Relaxed structures: CsRb4F5

Films of CsRb4F5 with (100) faces were cut to different thicknesses. Each has the bulk's composition, and bare surfaces. Indices refer to the conventional cell of the ordered crystal (C2/m). On the cubic axes of the simpler crystal in which Rb and Cs aren't told apart, (100) is of the type {211}. The in-plane lattice was held at the bulk's, and all atoms relaxed.

CsRb4F5 (C2/m), relaxed in HSE06:
{"group": "C2/m", "cell": {"a": 13.527, "b": 4.075, "c": 10.0, "beta": 119.5}, "sites": [["Cs", "2a", 0, 0, 0], ["F", "2c", 0, 0, 0.5], ["F", "4i", 0.1058, 0.5, 0.8931], ["F", "4i", 0.2033, 0, 0.3085], ["Rb", "4i", 0.0997, 0.5, 0.4031], ["Rb", "4i", 0.1998, 0, 0.7963]]}

CsRb4F5 (C2/m), relaxed in PBEsol:
{"group": "C2/m", "cell": {"a": 13.326, "b": 4.014, "c": 9.849, "beta": 119.52}, "sites": [["Cs", "2a", 0, 0, 0], ["F", "2c", 0, 0, 0.5], ["F", "4i", 0.106, 0.5, 0.8936], ["F", "4i", 0.2032, 0, 0.3085], ["Rb", "4i", 0.0993, 0.5, 0.4024], ["Rb", "4i", 0.2003, 0, 0.7964]]}

The (100) surface of CsRb4F5 (C2/m), 5.8 Å film, relaxed in HSE06:
10
Lattice="9.9993 0 0 0 4.075 0 0 0 17.7118" pbc="T T F"
Rb 0.027 2.037 6.802
F 5.27 2.037 6.786
Rb 6.598 0 7.515
F 1.256 0 7.687
Cs 3.333 2.037 8.856
F 8.332 2.037 8.856
F 5.409 0 10.025
Rb 0.068 0 10.197
F 1.395 2.037 10.926
Rb 6.639 2.037 10.91

The (100) surface of CsRb4F5 (C2/m), 5.8 Å film, relaxed in PBEsol:
10
Lattice="9.8495 0 0 0 4.0138 0 0 0 17.7118" pbc="T T F"
Rb 0.029 2.007 6.829
F 5.176 2.007 6.801
Rb 6.509 0 7.523
F 1.25 0 7.726
Cs 3.283 2.007 8.856
F 8.207 2.007 8.856
F 5.315 0 9.986
Rb 0.057 0 10.189
F 1.389 2.007 10.911
Rb 6.536 2.007 10.883

The (100) surface of CsRb4F5 (C2/m), 5.8 Å film, relaxed in r2SCAN:
10
Lattice="9.8999 0 0 0 4.0392 0 0 0 17.7118" pbc="T T F"
Rb 0.014 2.02 6.785
F 5.226 2.02 6.774
Rb 6.563 0 7.537
F 1.243 0 7.707
Cs 3.3 2.02 8.856
F 8.249 2.02 8.856
F 5.356 0 10.005
Rb 0.036 0 10.175
F 1.373 2.02 10.937
Rb 6.585 2.02 10.927

The (100) surface of CsRb4F5 (C2/m), 11.6 Å film, relaxed in HSE06:
20
Lattice="9.9993 0 0 0 4.075 0 0 0 23.51" pbc="T T F"
Rb 9.876 2.037 6.631
F 5.565 2.037 6.79
F 1.207 0 7.482
Rb 6.698 0 7.881
Cs 3.367 2.037 8.467
F 8.505 2.037 8.87
Rb 0.043 0 10.099
F 5.015 0 10.052
F 1.676 2.037 11.18
Rb 6.645 2.037 11.234
Rb 3.353 0 12.276
F 8.322 0 12.33
Rb 9.955 2.037 13.411
F 4.983 2.037 13.458
F 1.493 0 14.64
Cs 6.631 0 15.043
Rb 3.3 2.037 15.629
F 8.791 2.037 16.028
F 4.433 0 16.72
Rb 0.123 0 16.879

The (100) surface of CsRb4F5 (C2/m), 11.6 Å film, relaxed in PBEsol:
20
Lattice="9.8495 0 0 0 4.0138 0 0 0 23.51" pbc="T T F"
Rb 9.727 2.007 6.691
F 5.472 2.007 6.859
F 1.201 0 7.548
Rb 6.606 0 7.945
Cs 3.312 2.007 8.521
F 8.387 2.007 8.91
Rb 0.054 0 10.122
F 4.932 0 10.073
F 1.659 2.007 11.197
Rb 6.548 2.007 11.234
Rb 3.301 0 12.276
F 8.189 0 12.313
F 4.917 2.007 13.437
Rb 9.795 2.007 13.388
F 1.461 0 14.6
Cs 6.537 0 14.989
Rb 3.242 2.007 15.565
F 8.647 2.007 15.962
F 4.376 0 16.651
Rb 0.121 0 16.819

The (100) surface of CsRb4F5 (C2/m), 11.6 Å film, relaxed in r2SCAN:
20
Lattice="9.8999 0 0 0 4.0392 0 0 0 23.51" pbc="T T F"
Rb 9.653 2.02 6.663
F 5.635 2.02 6.819
F 1.14 0 7.501
Rb 6.684 0 8.007
Cs 3.329 2.02 8.432
F 8.436 2.02 8.981
F 4.922 0 10.046
Rb 0.085 0 10.137
F 1.703 2.02 11.186
Rb 6.567 2.02 11.234
Rb 3.331 0 12.276
F 8.195 0 12.324
Rb 9.814 2.02 13.373
F 4.976 2.02 13.463
F 1.463 0 14.529
Cs 6.57 0 15.078
Rb 3.215 2.02 15.503
F 8.759 2.02 16.009
F 4.263 0 16.691
Rb 0.245 0 16.847

The (100) surface of CsRb4F5 (C2/m), 17.4 Å film, relaxed in HSE06:
30
Lattice="9.9993 0 0 0 4.075 0 0 0 29.3081" pbc="T T F"
Rb 9.902 2.037 6.595
F 5.507 2.037 6.735
F 1.221 0 7.454
Rb 6.677 0 7.782
Cs 3.355 2.037 8.458
F 8.474 2.037 8.795
F 5.044 0 10.009
Rb 0.032 0 10.065
Rb 6.658 2.037 11.128
F 1.635 2.037 11.155
Rb 3.308 0 12.245
F 8.367 0 12.266
F 4.903 2.037 13.403
Rb 0.039 2.037 13.513
F 1.666 0 14.654
Cs 6.665 0 14.654
Rb 3.293 2.037 15.795
F 8.427 2.037 15.905
F 4.963 0 17.042
Rb 0.024 0 17.063
F 1.697 2.037 18.153
Rb 6.673 2.037 18.18
Rb 3.3 0 19.243
F 8.287 0 19.299
F 4.857 2.037 20.514
Cs 9.976 2.037 20.85
Rb 6.654 0 21.527
F 2.11 0 21.854
F 7.824 2.037 22.573
Rb 3.429 2.037 22.713

The (100) surface of CsRb4F5 (C2/m), 17.4 Å film, relaxed in PBEsol:
30
Lattice="9.8495 0 0 0 4.0138 0 0 0 29.3081" pbc="T T F"
Rb 9.727 2.007 6.694
F 5.39 2.007 6.847
F 1.191 0 7.556
Rb 6.56 0 7.89
Cs 3.277 2.007 8.559
F 8.336 2.007 8.882
Rb 0.028 0 10.124
F 4.945 0 10.075
F 1.607 2.007 11.206
Rb 6.55 2.007 11.179
Rb 3.249 0 12.284
F 8.234 0 12.299
F 4.831 2.007 13.421
Rb 0.03 2.007 13.528
F 1.641 0 14.654
Cs 6.565 0 14.654
Rb 3.251 2.007 15.781
F 8.3 2.007 15.887
Rb 0.032 0 17.024
F 4.897 0 17.009
F 1.674 2.007 18.102
Rb 6.581 2.007 18.129
Rb 3.254 0 19.184
F 8.186 0 19.233
F 4.795 2.007 20.426
Cs 0.005 2.007 20.749
Rb 6.571 0 21.419
F 2.091 0 21.752
F 7.741 2.007 22.461
Rb 3.404 2.007 22.614

The (100) surface of CsRb4F5 (C2/m), 17.4 Å film, relaxed in r2SCAN:
30
Lattice="9.8999 0 0 0 4.0392 0 0 0 29.3081" pbc="T T F"
Rb 9.717 2.02 6.631
F 5.507 2.02 6.792
F 1.17 0 7.492
Rb 6.635 0 7.906
Cs 3.301 2.02 8.487
F 8.392 2.02 8.89
Rb 0.053 0 10.099
F 4.968 0 10.058
F 1.637 2.02 11.174
Rb 6.586 2.02 11.169
Rb 3.265 0 12.273
F 8.287 0 12.279
F 4.843 2.02 13.419
Rb 0.036 2.02 13.514
F 1.649 0 14.654
Cs 6.599 0 14.654
Rb 3.263 2.02 15.794
F 8.355 2.02 15.889
Rb 0.033 0 17.036
F 4.911 0 17.029
F 1.662 2.02 18.134
Rb 6.612 2.02 18.139
Rb 3.245 0 19.209
F 8.23 0 19.25
F 4.806 2.02 20.418
Cs 9.898 2.02 20.821
Rb 6.564 0 21.402
F 2.128 0 21.816
F 7.691 2.02 22.516
Rb 3.481 2.02 22.677
